Relaxed structures: TiPt2Se3Te3

In TiPt2Se3Te3, one Te atom in 12 (site 1 of 3) was replaced by P, Sb or I. All runs used one cell of 36 atoms, in which the atoms and the lattice relaxed.

TiPt2Se3Te3 (P3m1), spin-polarized, relaxed in r2SCAN+D3(BJ)-ATM:
{"group": "P3m1", "cell": {"a": 3.857, "c": 16.694}, "sites": [["Pt", "1a", 0, 0, 0.6747], ["Pt", "1a", 0, 0, 0.9913], ["Se", "1b", "1/3", "2/3", 0.4202], ["Se", "1b", "1/3", "2/3", 0.7511], ["Se", "1c", "2/3", "1/3", 0.2527], ["Te", "1b", "1/3", "2/3", 0.0789], ["Te", "1c", "2/3", "1/3", 0.5898], ["Te", "1c", "2/3", "1/3", 0.9053], ["Ti", "1a", 0, 0, 0.336]]}

P substituting for Te (site 1 of 3) in TiPt2Se3Te3 (P3m1), 1 in 12, spin-polarized, relaxed in r2SCAN+D3(BJ):
{"group": "P3m1", "cell": {"a": 7.679, "c": 16.435}, "sites": [["P", "1a", 0, 0, 0.0594], ["Pt", "1b", "1/3", "2/3", 0.6757], ["Pt", "1b", "1/3", "2/3", 0.9958], ["Pt", "3d", 0.3245, 0.1623, 0.9972], ["Pt", "3d", 0.3335, 0.1667, 0.6752], ["Se", "1a", 0, 0, 0.419], ["Se", "1a", 0, 0, 0.7531], ["Se", "1c", "2/3", "1/3", 0.2485], ["Se", "3d", 0.165, 0.33, 0.2475], ["Se", "3d", 0.5007, 0.0013, 0.7535], ["Se", "3d", 0.5008, 0.0016, 0.4179], ["Te", "1c", "2/3", "1/3", 0.5884], ["Te", "1c", "2/3", "1/3", 0.909], ["Te", "3d", 0.0003, 0.5001, 0.0848], ["Te", "3d", 0.1666, 0.3332, 0.9081], ["Te", "3d", 0.1669, 0.3339, 0.5888], ["Ti", "1b", "1/3", "2/3", 0.3327], ["Ti", "3d", 0.332, 0.166, 0.3332]]}

P substituting for Te (site 1 of 3) in TiPt2Se3Te3 (P3m1), 1 in 12, spin-polarized, relaxed in rVV10:
{"group": "P3m1", "cell": {"a": 7.814, "c": 16.689}, "sites": [["P", "1a", 0, 0, 0.0626], ["Pt", "1b", "1/3", "2/3", 0.6742], ["Pt", "1b", "1/3", "2/3", 0.9968], ["Pt", "3d", 0.3234, 0.1617, 0.9983], ["Pt", "3d", 0.3335, 0.1667, 0.6738], ["Se", "1a", 0, 0, 0.4192], ["Se", "1a", 0, 0, 0.7527], ["Se", "1c", "2/3", "1/3", 0.2497], ["Se", "3d", 0.0005, 0.5003, 0.4184], ["Se", "3d", 0.166, 0.3319, 0.2476], ["Se", "3d", 0.5007, 0.0014, 0.7531], ["Te", "1c", "2/3", "1/3", 0.586], ["Te", "1c", "2/3", "1/3", 0.908], ["Te", "3d", 0.0001, 0.5001, 0.0868], ["Te", "3d", 0.1666, 0.3332, 0.9078], ["Te", "3d", 0.1669, 0.3337, 0.5863], ["Ti", "1b", "1/3", "2/3", 0.3344], ["Ti", "3d", 0.3305, 0.1653, 0.3332]]}

P substituting for Te (site 1 of 3) in TiPt2Se3Te3 (P3m1), 1 in 12, spin-polarized, relaxed in r2SCAN+D3(BJ)-ATM:
{"group": "P3m1", "cell": {"a": 7.679, "c": 16.666}, "sites": [["P", "1a", 0, 0, 0.0588], ["Pt", "1b", "1/3", "2/3", 0.6757], ["Pt", "1b", "1/3", "2/3", 0.9961], ["Pt", "3d", 0.3246, 0.1623, 0.9971], ["Pt", "3d", 0.3335, 0.1667, 0.6754], ["Se", "1a", 0, 0, 0.4177], ["Se", "1a", 0, 0, 0.7524], ["Se", "1c", "2/3", "1/3", 0.2495], ["Se", "3d", 0.166, 0.332, 0.2482], ["Se", "3d", 0.5, 0.0001, 0.4168], ["Se", "3d", 0.5006, 0.0012, 0.7527], ["Te", "1c", "2/3", "1/3", 0.5896], ["Te", "1c", "2/3", "1/3", 0.9094], ["Te", "3d", 0, 0.5, 0.0839], ["Te", "3d", 0.1666, 0.3333, 0.9093], ["Te", "3d", 0.1668, 0.3337, 0.5898], ["Ti", "1b", "1/3", "2/3", 0.3329], ["Ti", "3d", 0.3318, 0.1659, 0.3329]]}

Sb substituting for Te (site 1 of 3) in TiPt2Se3Te3 (P3m1), 1 in 12, spin-polarized, relaxed in r2SCAN+D3(BJ):
{"group": "P3m1", "cell": {"a": 7.693, "c": 16.511}, "sites": [["Pt", "1b", "1/3", "2/3", 0.6745], ["Pt", "1b", "1/3", "2/3", 0.9948], ["Pt", "3d", 0.3334, 0.1667, 0.6746], ["Pt", "3d", 0.3362, 0.1681, 0.9941], ["Sb", "1a", 0, 0, 0.0829], ["Se", "1a", 0, 0, 0.4191], ["Se", "1a", 0, 0, 0.752], ["Se", "1c", "2/3", "1/3", 0.2508], ["Se", "3d", 0.0022, 0.5011, 0.4183], ["Se", "3d", 0.1653, 0.3305, 0.2487], ["Se", "3d", 0.5003, 0.0006, 0.7521], ["Te", "1c", "2/3", "1/3", 0.5883], ["Te", "1c", "2/3", "1/3", 0.8979], ["Te", "3d", 0.1656, 0.3312, 0.9086], ["Te", "3d", 0.1667, 0.3335, 0.5885], ["Te", "3d", 0.5007, 0.0015, 0.0828], ["Ti", "1b", "1/3", "2/3", 0.3331], ["Ti", "3d", 0.3332, 0.1666, 0.3346]]}

Sb substituting for Te (site 1 of 3) in TiPt2Se3Te3 (P3m1), 1 in 12, spin-polarized, relaxed in rVV10:
{"group": "P3m1", "cell": {"a": 7.832, "c": 16.764}, "sites": [["Pt", "1b", "1/3", "2/3", 0.673], ["Pt", "1b", "1/3", "2/3", 0.9958], ["Pt", "3d", 0.3333, 0.1666, 0.673], ["Pt", "3d", 0.3358, 0.1679, 0.9953], ["Sb", "1a", 0, 0, 0.0853], ["Se", "1a", 0, 0, 0.4196], ["Se", "1a", 0, 0, 0.7515], ["Se", "1c", "2/3", "1/3", 0.2507], ["Se", "3d", 0.0014, 0.5007, 0.4189], ["Se", "3d", 0.1653, 0.3306, 0.2493], ["Se", "3d", 0.5003, 0.0006, 0.7516], ["Te", "1c", "2/3", "1/3", 0.5859], ["Te", "1c", "2/3", "1/3", 0.8973], ["Te", "3d", 0.1655, 0.331, 0.9083], ["Te", "3d", 0.1667, 0.3334, 0.5861], ["Te", "3d", 0.5007, 0.0013, 0.0848], ["Ti", "1b", "1/3", "2/3", 0.3339], ["Ti", "3d", 0.3332, 0.1666, 0.335]]}

Sb substituting for Te (site 1 of 3) in TiPt2Se3Te3 (P3m1), 1 in 12, spin-polarized, relaxed in r2SCAN+D3(BJ)-ATM:
{"group": "P3m1", "cell": {"a": 7.699, "c": 16.676}, "sites": [["Pt", "1b", "1/3", "2/3", 0.6745], ["Pt", "1b", "1/3", "2/3", 0.995], ["Pt", "3d", 0.3334, 0.1667, 0.6746], ["Pt", "3d", 0.3362, 0.1681, 0.9942], ["Sb", "1a", 0, 0, 0.082], ["Se", "1a", 0, 0, 0.4181], ["Se", "1a", 0, 0, 0.7513], ["Se", "1c", "2/3", "1/3", 0.2512], ["Se", "3d", 0.0018, 0.5009, 0.4174], ["Se", "3d", 0.1653, 0.3305, 0.2494], ["Se", "3d", 0.5003, 0.0006, 0.7514], ["Te", "1c", "2/3", "1/3", 0.5891], ["Te", "1c", "2/3", "1/3", 0.8985], ["Te", "3d", 0.1656, 0.3312, 0.9096], ["Te", "3d", 0.1667, 0.3334, 0.5894], ["Te", "3d", 0.5008, 0.0015, 0.0821], ["Ti", "1b", "1/3", "2/3", 0.333], ["Ti", "3d", 0.3331, 0.1666, 0.3344]]}

I substituting for Te (site 1 of 3) in TiPt2Se3Te3 (P3m1), 1 in 12, spin-polarized, relaxed in r2SCAN+D3(BJ):
{"group": "P3m1", "cell": {"a": 7.708, "c": 16.586}, "sites": [["I", "1a", 0, 0, 0.0855], ["Pt", "1b", "1/3", "2/3", 0.6744], ["Pt", "1b", "1/3", "2/3", 0.9888], ["Pt", "3d", 0.3332, 0.1666, 0.6736], ["Pt", "3d", 0.337, 0.1685, 0.9884], ["Se", "1a", 0, 0, 0.4237], ["Se", "1a", 0, 0, 0.7506], ["Se", "1c", "2/3", "1/3", 0.2541], ["Se", "3d", 0.1667, 0.3333, 0.2554], ["Se", "3d", 0.5005, 0.001, 0.7508], ["Se", "3d", 0.5016, 0.0032, 0.4231], ["Te", "1c", "2/3", "1/3", 0.5881], ["Te", "1c", "2/3", "1/3", 0.9059], ["Te", "3d", 0.0003, 0.5002, 0.0778], ["Te", "3d", 0.1669, 0.3337, 0.5884], ["Te", "3d", 0.1675, 0.3349, 0.9011], ["Ti", "1b", "1/3", "2/3", 0.3395], ["Ti", "3d", 0.333, 0.1665, 0.3378]]}

I substituting for Te (site 1 of 3) in TiPt2Se3Te3 (P3m1), 1 in 12, spin-polarized, relaxed in rVV10:
{"group": "P3m1", "cell": {"a": 7.855, "c": 16.779}, "sites": [["I", "1a", 0, 0, 0.0889], ["Pt", "1b", "1/3", "2/3", 0.6729], ["Pt", "1b", "1/3", "2/3", 0.9912], ["Pt", "3d", 0.3331, 0.1666, 0.6723], ["Pt", "3d", 0.3378, 0.1689, 0.9905], ["Se", "1a", 0, 0, 0.4221], ["Se", "1a", 0, 0, 0.7506], ["Se", "1c", "2/3", "1/3", 0.2531], ["Se", "3d", 0.1678, 0.3357, 0.2544], ["Se", "3d", 0.5004, 0.0008, 0.7508], ["Se", "3d", 0.5006, 0.0012, 0.4227], ["Te", "1c", "2/3", "1/3", 0.5858], ["Te", "1c", "2/3", "1/3", 0.906], ["Te", "3d", 0.0002, 0.5001, 0.081], ["Te", "3d", 0.1668, 0.3335, 0.586], ["Te", "3d", 0.1674, 0.3348, 0.9021], ["Ti", "1b", "1/3", "2/3", 0.3375], ["Ti", "3d", 0.3347, 0.1673, 0.3374]]}
